Relaxed structures: MgMoN2

Biaxial strain was applied to MgMoN2 in the (10-10) plane. Positive strain is tensile. The atoms and the rest of the lattice relaxed, so that the only stress is the imposed one.

MgMoN2 (P63/mmc), relaxed in rev-vdW-DF2 (VASP):
{"group": "P6_3/mmc", "cell": {"a": 2.911, "c": 10.537}, "sites": [["Mg", "2a", 0, 0, 0], ["Mo", "2c", "1/3", "2/3", 0.25], ["N", "4f", "1/3", "2/3", 0.6274]]}

MgMoN2 (P63/mmc), +1.5% biaxial strain in the (10-10) plane, relaxed in r2SCAN (our DFT code):
{"group": "Cmcm", "cell": {"a": 2.953, "b": 5.007, "c": 10.684}, "sites": [["Mg", "4a", 0, 0, 0], ["Mo", "4c", 0, 0.3335, 0.75], ["N", "8f", 0, 0.3334, 0.1285]]}

MgMoN2 (P63/mmc), +1.5% biaxial strain in the (10-10) plane, relaxed in PBEsol (our DFT code):
{"group": "Cmcm", "cell": {"a": 2.942, "b": 4.987, "c": 10.667}, "sites": [["Mg", "4a", 0, 0, 0], ["Mo", "4c", 0, 0.333, 0.75], ["N", "8f", 0, 0.3336, 0.1292]]}

MgMoN2 (P63/mmc), +1.5% biaxial strain in the (10-10) plane, relaxed in rev-vdW-DF2 (VASP):
{"group": "Cmcm", "cell": {"a": 2.954, "b": 5.008, "c": 10.696}, "sites": [["Mg", "4a", 0, 0, 0], ["Mo", "4c", 0, 0.3331, 0.75], ["N", "8f", 0, 0.3336, 0.1284]]}

MgMoN2 (P63/mmc), +1.5% biaxial strain in the (10-10) plane, relaxed in vdW-DF3-opt1 (Quantum ESPRESSO):
{"group": "Cmcm", "cell": {"a": 2.949, "b": 5.0, "c": 10.683}, "sites": [["Mg", "4a", 0, 0, 0], ["Mo", "4c", 0, 0.3331, 0.75], ["N", "8f", 0, 0.3336, 0.1285]]}

MgMoN2 (P63/mmc), +1.5% biaxial strain in the (10-10) plane, relaxed in r2SCAN+D3(BJ) (our DFT code):
{"group": "Cmcm", "cell": {"a": 2.942, "b": 4.988, "c": 10.635}, "sites": [["Mg", "4a", 0, 0, 0], ["Mo", "4c", 0, 0.3333, 0.75], ["N", "8f", 0, 0.3336, 0.1281]]}

MgMoN2 (P63/mmc), +1.5% biaxial strain in the (10-10) plane, relaxed in HSE06 (our DFT code):
{"group": "Cmcm", "cell": {"a": 2.935, "b": 4.976, "c": 10.651}, "sites": [["Mg", "4a", 0, 0, 0], ["Mo", "4c", 0, 0.3334, 0.75], ["N", "8f", 0, 0.3334, 0.1295]]}

MgMoN2 (P63/mmc), +3% biaxial strain in the (10-10) plane, relaxed in r2SCAN (our DFT code):
{"group": "Cmcm", "cell": {"a": 2.997, "b": 4.977, "c": 10.842}, "sites": [["Mg", "4a", 0, 0, 0], ["Mo", "4c", 0, 0.3342, 0.75], ["N", "8f", 0, 0.333, 0.1295]]}

MgMoN2 (P63/mmc), +3% biaxial strain in the (10-10) plane, relaxed in PBEsol (our DFT code):
{"group": "Cmcm", "cell": {"a": 2.985, "b": 4.956, "c": 10.825}, "sites": [["Mg", "4a", 0, 0, 0], ["Mo", "4c", 0, 0.3333, 0.75], ["N", "8f", 0, 0.3334, 0.1302]]}

MgMoN2 (P63/mmc), +3% biaxial strain in the (10-10) plane, relaxed in rev-vdW-DF2 (VASP):
{"group": "Cmcm", "cell": {"a": 2.998, "b": 4.978, "c": 10.854}, "sites": [["Mg", "4a", 0, 0, 0], ["Mo", "4c", 0, 0.3334, 0.75], ["N", "8f", 0, 0.3334, 0.1294]]}

MgMoN2 (P63/mmc), +3% biaxial strain in the (10-10) plane, relaxed in vdW-DF3-opt1 (Quantum ESPRESSO):
{"group": "Cmcm", "cell": {"a": 2.993, "b": 4.969, "c": 10.841}, "sites": [["Mg", "4a", 0, 0, 0], ["Mo", "4c", 0, 0.3334, 0.75], ["N", "8f", 0, 0.3334, 0.1296]]}

MgMoN2 (P63/mmc), +3% biaxial strain in the (10-10) plane, relaxed in r2SCAN+D3(BJ) (our DFT code):
{"group": "Cmcm", "cell": {"a": 2.985, "b": 4.958, "c": 10.792}, "sites": [["Mg", "4a", 0, 0, 0], ["Mo", "4c", 0, 0.3337, 0.75], ["N", "8f", 0, 0.3333, 0.1291]]}

MgMoN2 (P63/mmc), +3% biaxial strain in the (10-10) plane, relaxed in HSE06 (our DFT code):
{"group": "Cmcm", "cell": {"a": 2.978, "b": 4.946, "c": 10.809}, "sites": [["Mg", "4a", 0, 0, 0], ["Mo", "4c", 0, 0.334, 0.75], ["N", "8f", 0, 0.333, 0.1305]]}

MgMoN2 (P63/mmc), +4.5% biaxial strain in the (10-10) plane, relaxed in r2SCAN (our DFT code):
{"group": "Cmcm", "cell": {"a": 3.04, "b": 4.949, "c": 11.0}, "sites": [["Mg", "4a", 0, 0, 0], ["Mo", "4c", 0, 0.3355, 0.75], ["N", "8f", 0, 0.332, 0.1305]]}

MgMoN2 (P63/mmc), +4.5% biaxial strain in the (10-10) plane, relaxed in PBEsol (our DFT code):
{"group": "Cmcm", "cell": {"a": 3.028, "b": 4.927, "c": 10.982}, "sites": [["Mg", "4a", 0, 0, 0], ["Mo", "4c", 0, 0.3341, 0.75], ["N", "8f", 0, 0.3327, 0.1313]]}

MgMoN2 (P63/mmc), +4.5% biaxial strain in the (10-10) plane, relaxed in rev-vdW-DF2 (VASP):
{"group": "Cmcm", "cell": {"a": 3.042, "b": 4.949, "c": 11.012}, "sites": [["Mg", "4a", 0, 0, 0], ["Mo", "4c", 0, 0.3344, 0.75], ["N", "8f", 0, 0.3327, 0.1305]]}

MgMoN2 (P63/mmc), +4.5% biaxial strain in the (10-10) plane, relaxed in vdW-DF3-opt1 (Quantum ESPRESSO):
{"group": "Cmcm", "cell": {"a": 3.037, "b": 4.94, "c": 10.998}, "sites": [["Mg", "4a", 0, 0, 0], ["Mo", "4c", 0, 0.3343, 0.75], ["N", "8f", 0, 0.3327, 0.1307]]}

MgMoN2 (P63/mmc), +4.5% biaxial strain in the (10-10) plane, relaxed in r2SCAN+D3(BJ) (our DFT code):
{"group": "Cmcm", "cell": {"a": 3.029, "b": 4.93, "c": 10.949}, "sites": [["Mg", "4a", 0, 0, 0], ["Mo", "4c", 0, 0.3348, 0.75], ["N", "8f", 0, 0.3326, 0.1301]]}

MgMoN2 (P63/mmc), +4.5% biaxial strain in the (10-10) plane, relaxed in HSE06 (our DFT code):
{"group": "Cmcm", "cell": {"a": 3.021, "b": 4.919, "c": 10.966}, "sites": [["Mg", "4a", 0, 0, 0], ["Mo", "4c", 0, 0.3353, 0.75], ["N", "8f", 0, 0.332, 0.1316]]}

MgMoN2 (P63/mmc), +4.5% biaxial strain in the (10-10) plane, other dimensions held, relaxed in r2SCAN (our DFT code):
{"group": "Cmcm", "cell": {"a": 3.04, "b": 5.039, "c": 11.0}, "sites": [["Mg", "4a", 0, 0, 0], ["Mo", "4c", 0, 0.336, 0.75], ["N", "8f", 0, 0.3317, 0.1308]]}

MgMoN2 (P63/mmc), +4.5% biaxial strain in the (10-10) plane, other dimensions held, relaxed in PBEsol (our DFT code):
{"group": "Cmcm", "cell": {"a": 3.028, "b": 5.02, "c": 10.982}, "sites": [["Mg", "4a", 0, 0, 0], ["Mo", "4c", 0, 0.3351, 0.75], ["N", "8f", 0, 0.3321, 0.1316]]}

MgMoN2 (P63/mmc), +4.5% biaxial strain in the (10-10) plane, other dimensions held, relaxed in rev-vdW-DF2 (VASP):
{"group": "Cmcm", "cell": {"a": 3.042, "b": 5.041, "c": 11.012}, "sites": [["Mg", "4a", 0, 0, 0], ["Mo", "4c", 0, 0.3352, 0.75], ["N", "8f", 0, 0.3322, 0.1307]]}

MgMoN2 (P63/mmc), +4.5% biaxial strain in the (10-10) plane, other dimensions held, relaxed in vdW-DF3-opt1 (Quantum ESPRESSO):
{"group": "Cmcm", "cell": {"a": 3.037, "b": 5.033, "c": 10.998}, "sites": [["Mg", "4a", 0, 0, 0], ["Mo", "4c", 0, 0.3352, 0.75], ["N", "8f", 0, 0.3321, 0.1309]]}

MgMoN2 (P63/mmc), +4.5% biaxial strain in the (10-10) plane, other dimensions held, relaxed in r2SCAN+D3(BJ) (our DFT code):
{"group": "Cmcm", "cell": {"a": 3.029, "b": 5.02, "c": 10.949}, "sites": [["Mg", "4a", 0, 0, 0], ["Mo", "4c", 0, 0.3355, 0.75], ["N", "8f", 0, 0.3321, 0.1304]]}

MgMoN2 (P63/mmc), +4.5% biaxial strain in the (10-10) plane, other dimensions held, relaxed in HSE06 (our DFT code):
{"group": "Cmcm", "cell": {"a": 3.021, "b": 5.008, "c": 10.966}, "sites": [["Mg", "4a", 0, 0, 0], ["Mo", "4c", 0, 0.3359, 0.75], ["N", "8f", 0, 0.3316, 0.1319]]}
